Relaxed structures: LaTlSeTe

In LaTlSeTe, every Tl atom was replaced by K, In or Cs. Each began in the structure of LaTlSeTe, and the atoms and the lattice relaxed within its symmetry.

LaTlSeTe (R3m), relaxed in PBEsol (VASP):
{"group": "R3m", "cell": {"a": 4.466, "c": 23.178}, "sites": [["La", "3a", 0, 0, 0.492], ["Se", "3a", 0, 0, 0.7612], ["Te", "3a", 0, 0, 0.2413], ["Tl", "3a", 0, 0, 0.9998]]}

LaTlSeTe (R3m), relaxed in BLYP (our DFT code):
{"group": "R3m", "cell": {"a": 4.665, "c": 24.484}, "sites": [["La", "3a", 0, 0, 0.4925], ["Se", "3a", 0, 0, 0.766], ["Te", "3a", 0, 0, 0.2389], ["Tl", "3a", 0, 0, 0.9969]]}

LaTlSeTe (R3m), relaxed in TPSS (VASP):
{"group": "R3m", "cell": {"a": 4.534, "c": 23.771}, "sites": [["La", "3a", 0, 0, 0.5078], ["Se", "3a", 0, 0, 0.2375], ["Te", "3a", 0, 0, 0.7599], ["Tl", "3a", 0, 0, 0.0006]]}

LaTlSeTe (R3m), relaxed in AM05 (SIESTA):
{"group": "R3m", "cell": {"a": 4.502, "c": 23.481}, "sites": [["La", "3a", 0, 0, 0.4923], ["Se", "3a", 0, 0, 0.7618], ["Te", "3a", 0, 0, 0.2404], ["Tl", "3a", 0, 0, 0.9997]]}

LaKSeTe (R3m), relaxed in HSE06 (our DFT code):
{"group": "R3m", "cell": {"a": 4.557, "c": 23.839}, "sites": [["K", "3a", 0, 0, 0.9979], ["La", "3a", 0, 0, 0.5073], ["Se", "3a", 0, 0, 0.2383], ["Te", "3a", 0, 0, 0.7622]]}

LaKSeTe (R3m), relaxed in PBEsol (VASP):
{"group": "R3m", "cell": {"a": 4.506, "c": 23.463}, "sites": [["K", "3a", 0, 0, 0.9977], ["La", "3a", 0, 0, 0.5076], ["Se", "3a", 0, 0, 0.2386], ["Te", "3a", 0, 0, 0.7619]]}

LaKSeTe (R3m), relaxed in BLYP (our DFT code):
{"group": "R3m", "cell": {"a": 4.664, "c": 24.302}, "sites": [["K", "3a", 0, 0, 0.998], ["La", "3a", 0, 0, 0.5072], ["Se", "3a", 0, 0, 0.2377], ["Te", "3a", 0, 0, 0.7628]]}

LaKSeTe (R3m), relaxed in TPSS (VASP):
{"group": "R3m", "cell": {"a": 4.571, "c": 23.968}, "sites": [["K", "3a", 0, 0, 0.0022], ["La", "3a", 0, 0, 0.4926], ["Se", "3a", 0, 0, 0.7621], ["Te", "3a", 0, 0, 0.2375]]}

LaInSeTe (R3m), relaxed in HSE06 (our DFT code):
{"group": "R3m", "cell": {"a": 4.507, "c": 23.759}, "sites": [["In", "3a", 0, 0, 0.003], ["La", "3a", 0, 0, 0.5078], ["Se", "3a", 0, 0, 0.2368], ["Te", "3a", 0, 0, 0.7581]]}

LaInSeTe (R3m), relaxed in r2SCAN (our DFT code):
{"group": "R3m", "cell": {"a": 4.517, "c": 23.653}, "sites": [["In", "3a", 0, 0, 0.0031], ["La", "3a", 0, 0, 0.508], ["Se", "3a", 0, 0, 0.2371], ["Te", "3a", 0, 0, 0.7575]]}

LaInSeTe (R3m), relaxed in BLYP (our DFT code):
{"group": "R3m", "cell": {"a": 4.649, "c": 24.538}, "sites": [["In", "3a", 0, 0, 0.0059], ["La", "3a", 0, 0, 0.5076], ["Se", "3a", 0, 0, 0.2329], ["Te", "3a", 0, 0, 0.7593]]}

LaInSeTe (R3m), relaxed in TPSS (VASP):
{"group": "R3m", "cell": {"a": 4.496, "c": 23.663}, "sites": [["In", "3a", 0, 0, 0.9989], ["La", "3a", 0, 0, 0.492], ["Se", "3a", 0, 0, 0.7613], ["Te", "3a", 0, 0, 0.2421]]}

LaCsSeTe (R3m), relaxed in HSE06 (our DFT code):
{"group": "R3m", "cell": {"a": 4.61, "c": 25.95}, "sites": [["Cs", "3a", 0, 0, 0.9983], ["La", "3a", 0, 0, 0.5068], ["Se", "3a", 0, 0, 0.2315], ["Te", "3a", 0, 0, 0.769]]}

LaCsSeTe (R3m), relaxed in PBEsol (VASP):
{"group": "R3m", "cell": {"a": 4.549, "c": 25.553}, "sites": [["Cs", "3a", 0, 0, 0.9981], ["La", "3a", 0, 0, 0.507], ["Se", "3a", 0, 0, 0.2319], ["Te", "3a", 0, 0, 0.7686]]}

LaCsSeTe (R3m), relaxed in BLYP (our DFT code):
{"group": "R3m", "cell": {"a": 4.736, "c": 26.472}, "sites": [["Cs", "3a", 0, 0, 0.9983], ["La", "3a", 0, 0, 0.5067], ["Se", "3a", 0, 0, 0.2308], ["Te", "3a", 0, 0, 0.7699]]}

LaCsSeTe (R3m), relaxed in TPSS (VASP):
{"group": "R3m", "cell": {"a": 4.622, "c": 26.053}, "sites": [["Cs", "3a", 0, 0, 0.0017], ["La", "3a", 0, 0, 0.4931], ["Se", "3a", 0, 0, 0.7687], ["Te", "3a", 0, 0, 0.2308]]}

LaCsSeTe (R3m), relaxed in AM05 (SIESTA):
{"group": "R3m", "cell": {"a": 4.586, "c": 25.715}, "sites": [["Cs", "3a", 0, 0, 0.9981], ["La", "3a", 0, 0, 0.5068], ["Se", "3a", 0, 0, 0.2321], ["Te", "3a", 0, 0, 0.7687]]}

LaKSeTe (R3m), held on the lattice of LaTlSeTe, relaxed in HSE06 (our DFT code):
{"group": "R3m", "cell": {"a": 4.534, "c": 23.813}, "sites": [["K", "3a", 0, 0, 0.9978], ["La", "3a", 0, 0, 0.5073], ["Se", "3a", 0, 0, 0.2387], ["Te", "3a", 0, 0, 0.7619]]}

LaKSeTe (R3m), held on the lattice of LaTlSeTe, relaxed in PBEsol (VASP):
{"group": "R3m", "cell": {"a": 4.466, "c": 23.178}, "sites": [["K", "3a", 0, 0, 0.9974], ["La", "3a", 0, 0, 0.5076], ["Se", "3a", 0, 0, 0.2397], ["Te", "3a", 0, 0, 0.7609]]}

LaKSeTe (R3m), held on the lattice of LaTlSeTe, relaxed in r2SCAN (our DFT code):
{"group": "R3m", "cell": {"a": 4.544, "c": 23.689}, "sites": [["K", "3a", 0, 0, 0.0025], ["La", "3a", 0, 0, 0.4926], ["Se", "3a", 0, 0, 0.7607], ["Te", "3a", 0, 0, 0.2385]]}

LaKSeTe (R3m), held on the lattice of LaTlSeTe, relaxed in BLYP (our DFT code):
{"group": "R3m", "cell": {"a": 4.665, "c": 24.485}, "sites": [["K", "3a", 0, 0, 0.9981], ["La", "3a", 0, 0, 0.5072], ["Se", "3a", 0, 0, 0.2374], ["Te", "3a", 0, 0, 0.7631]]}

LaKSeTe (R3m), held on the lattice of LaTlSeTe, relaxed in TPSS (VASP):
{"group": "R3m", "cell": {"a": 4.534, "c": 23.77}, "sites": [["K", "3a", 0, 0, 0.0024], ["La", "3a", 0, 0, 0.4925], ["Se", "3a", 0, 0, 0.7611], ["Te", "3a", 0, 0, 0.2382]]}
